Relaxed structures: HgZnSSe

In HgZnSSe, one Zn atom in 9 was replaced by Al or Ga. All runs used one cell of 36 atoms, in which the atoms and the lattice relaxed.

Al substituting for Zn in HgZnSSe (P3m1), 1 in 9, relaxed in PBEsol (VASP):
{"group": "R3m", "cell": {"a": 12.126, "c": 20.416}, "sites": [["Al", "3a", 0, 0, 0.8849], ["Hg", "9b", 0.2192, 0.1096, 0.3984], ["Hg", "9b", 0.2201, 0.4402, 0.7288], ["Hg", "9b", 0.2219, 0.111, 0.7279], ["S", "9b", 0.216, 0.108, 0.8535], ["S", "9b", 0.2208, 0.1104, 0.1854], ["S", "9b", 0.2221, 0.4442, 0.1877], ["Se", "3a", 0, 0, 0.0023], ["Se", "3a", 0, 0, 0.3374], ["Se", "3a", 0, 0, 0.6709], ["Se", "18c", 0.0027, 0.3346, 0.0049], ["Zn", "3a", 0, 0, 0.2175], ["Zn", "3a", 0, 0, 0.5513], ["Zn", "18c", 0.0036, 0.3368, 0.8853]]}

Ga substituting for Zn in HgZnSSe (P3m1), 1 in 9, relaxed in PBEsol (VASP):
{"group": "R3m", "cell": {"a": 12.138, "c": 20.376}, "sites": [["Ga", "3a", 0, 0, 0.8841], ["Hg", "9b", 0.2205, 0.1102, 0.3974], ["Hg", "9b", 0.2208, 0.4417, 0.7302], ["Hg", "9b", 0.2215, 0.4429, 0.3944], ["S", "9b", 0.2208, 0.4416, 0.519], ["S", "9b", 0.2215, 0.1108, 0.1868], ["S", "9b", 0.2217, 0.1108, 0.5204], ["Se", "3a", 0, 0, 0.0044], ["Se", "3a", 0, 0, 0.3379], ["Se", "3a", 0, 0, 0.672], ["Se", "18c", 0.0003, 0.3352, 0.6714], ["Zn", "3a", 0, 0, 0.2179], ["Zn", "3a", 0, 0, 0.5521], ["Zn", "18c", 0.0011, 0.336, 0.8848]]}
